Relaxed structures: Ba4Sr2Ca3

Films of Ba4Sr2Ca3 were cut with (001) or (100) faces. Each has the bulk's composition, and bare surfaces. Indices refer to the conventional cell of the ordered crystal (C2/m). The in-plane lattice was held at the bulk's, and all atoms relaxed.

The (001) surface of Ba4Sr2Ca3 (C2/m), 9.9 Å film, relaxed in r2SCAN:
9
Lattice="4.9453 0 0 -2.4727 10.0638 0 0 0 19.6596" pbc="T T F"
Ba 0 6.876 6.263
Ba 2.473 3.197 6.567
Ca 2.473 10.047 7.062
Sr 2.473 6.569 9.637
Ca 0 3.273 9.83
Sr 0 10.042 10.023
Ca 0 6.564 12.598
Ba 2.473 3.35 13.093
Ba 2.473 9.735 13.396

The (001) surface of Ba4Sr2Ca3 (C2/m), 9.9 Å film, relaxed in PBEsol:
9
Lattice="4.6683 0 0 -2.3341 9.8712 0 0 0 19.6596" pbc="T T F"
Ba 0 6.698 6.269
Ba 2.334 3.161 6.608
Ca 2.334 9.835 7.061
Sr 2.334 6.45 9.614
Ca 0 3.211 9.83
Sr 0 9.843 10.046
Ca 0 6.458 12.599
Ba 2.334 3.261 13.051
Ba 2.334 9.594 13.391

The (100) surface of Ba4Sr2Ca3 (C2/m), 9.4 Å film, relaxed in r2SCAN:
9
Lattice="4.9453 0 0 0 10.5583 0 0 0 21.4397" pbc="T T F"
Ba 2.473 5 6.495
Sr 0 8.478 7.739
Ca 2.473 1.213 8.566
Ba 0 4.312 9.922
Ca 2.473 7.445 10.72
Ba 0 0.02 11.518
Ca 2.473 3.119 12.873
Sr 0 6.413 13.701
Ba 2.473 9.89 14.945

The (100) surface of Ba4Sr2Ca3 (C2/m), 9.4 Å film, relaxed in PBEsol:
9
Lattice="4.6683 0 0 0 10.3663 0 0 0 21.4397" pbc="T T F"
Ba 2.334 4.893 6.541
Sr 0 8.326 7.761
Ca 2.334 1.242 8.634
Ba 0 4.273 9.91
Ca 2.334 7.31 10.72
Ba 0 10.346 11.53
Ca 2.334 3.011 12.805
Sr 0 6.294 13.679
Ba 2.334 9.726 14.899
